LiCuAl2SeTe3 (P1)

LiCuAl2SeTe3 was built from Cu2Al2SeTe3 (C2) by replacing 50% of the Cu by Li in an ordered pattern.

We optimised the atoms and lattice with plane-wave HSE06 in our DFT code. We then ran PBEsol+D3(BJ)+SOC (GPAW) on the result. For comparison we relaxed it with r2SCAN (our DFT code).

Computing times, on virtual CPUs of a shared AMD EPYC server
Method | k-points | One run
HSE06 (our DFT code) | 4×4×4 | 2.7 min on 2 CPUs
r2SCAN (our DFT code) | 5×5×5 | 3.1 min on 1 CPU
PBEsol+D3(BJ)+SOC (GPAW) | 5×5×5 | not given
MS2 (GPAW) | 5×5×5 | not given
TASK (GPAW) | 5×5×5 | not given
CAM-B3LYP (our DFT code) | 3×3×3 | 2.8 min on 1 CPU
One run is the wall time to compute the 8-atom cell from scratch, at fixed geometry with those k-points, plus any analysis of its bands, orbitals and charges, which differs between methods. Semilocal runs correct the energies, forces and stresses of HSE06 (our DFT code) and CAM-B3LYP (our DFT code) for a coarse k-mesh, and a single run's time leaves them out.

data_LiCuAl2SeTe3
_symmetry_space_group_name_H-M 'P1'
_symmetry_Int_Tables_number 1
_cell_length_a 6.039
_cell_length_b 6.099
_cell_length_c 7.217
_cell_angle_alpha 65.12
_cell_angle_beta 65.85
_cell_angle_gamma 89.39
loop_
_atom_site_label
_atom_site_fract_x
_atom_site_fract_y
_atom_site_fract_z
Al1 0.616 0.3549 0.2432
Al2 0.3802 0.5969 0.7585
Li1 0.1547 0.8926 0.2296
Cu1 0.8584 0.1159 0.7611
Se1 0.5115 0.2573 0.9928
Te1 0.9926 0.7255 0.0015
Te2 0.245 0.4764 0.5066
Te3 0.7415 0.984 0.5067

Property | HSE06 | r2SCAN | PBEsol+D3(BJ)+SOC
Band gap (eV) | 2.56 | 1.96 | 1.34
Formation energy (eV/atom) | −0.756 | −0.715 | n/a
Volume per atom (Å³) | 26.98 | 26.87 | n/a
Harmonic-mean electron mass (m_e) | n/a | 0.228 | n/a

In HSE06 the gap is direct. CAM-B3LYP typically makes a semiconductor's gap 2.5 eV too wide. The hybrid CAM-B3LYP in our DFT code disagrees on the band gap, giving 5.25 eV.

At 0 K, HSE06 finds no imaginary vibration at the zone centre. Its HSE06 energy of mixing from Cu2Al2SeTe3 and Li2Al2SeTe3 in the C2 structure is +5 meV/atom.